Crystal record: Pt6AgAu3Cu4 (P1)

Pt6AgAu3Cu4 was modelled from Pd3Ag2Cu2 (C2/m) by replacing Pd by Pt, then replacing 75% of the Ag by Au in an ordered pattern.

We optimised the atoms and lattice with plane-wave r2SCAN. We then ran the hybrid HSE06 on the result. For comparison we relaxed it with PBEsol.

Computing times, on virtual CPUs of a shared AMD EPYC server
Method | k-points | One run
r2SCAN | 8×6×6 | 6.4 min on 6 CPUs
PBEsol | 8×6×6 | 6.1 min on 2 CPUs
HSE06 | 8×6×6 | 3.7 min on 16 CPUs
One run is the wall time to compute the 14-atom cell from scratch, at fixed geometry with those k-points, plus any analysis of its bands, orbitals and charges, which differs between methods.

HSE06 tends to make a metal's bands too wide and its moments too large, so a GGA is often nearer to measurement. The density of states is a broadened average over interpolated bands, and can be 20% or more from the value at the Fermi level itself.

The crystal is triclinic (P1). Its primitive cell in extended XYZ format, in Å:
14
Lattice="4.4445 -1.9633 -0.0076 -0.6312 3.9245 5.9711 -0.6298 -3.9254 5.9719" pbc="T T T"
Cu 0.921 0.006 2.541
Cu 0.301 -0.007 8.516
Cu 2.254 -1.965 9.396
Cu 2.889 -1.963 3.421
Pt 0.004 0.002 0.007
Pt 3.811 -1.966 5.965
Pt 2.943 -3.925 7.748
Pt 2.956 -0.002 7.748
Pt 0.223 1.962 4.187
Pt 0.246 -1.963 4.173
Au 2.023 0.01 5.013
Au 2.028 -3.937 4.999
Au 1.157 -1.962 6.937
Ag 1.158 1.961 6.925

At 0 K, the machine-learned potential PET-OMAD-S finds no imaginary vibration in a supercell of 28 atoms.

Property | r2SCAN | HSE06 | PBEsol
Formation energy (eV/atom) | −0.043 | n/a | −0.022
Volume per atom (Å³) | 14.88 | n/a | 14.58
Density of states within 0.4 eV of E_F (states/eV per atom) | 0.58 | 0.37 | 0.66

It has no band gap in r2SCAN, and the states at the Fermi level are mainly Pt d. It has none in HSE06 either.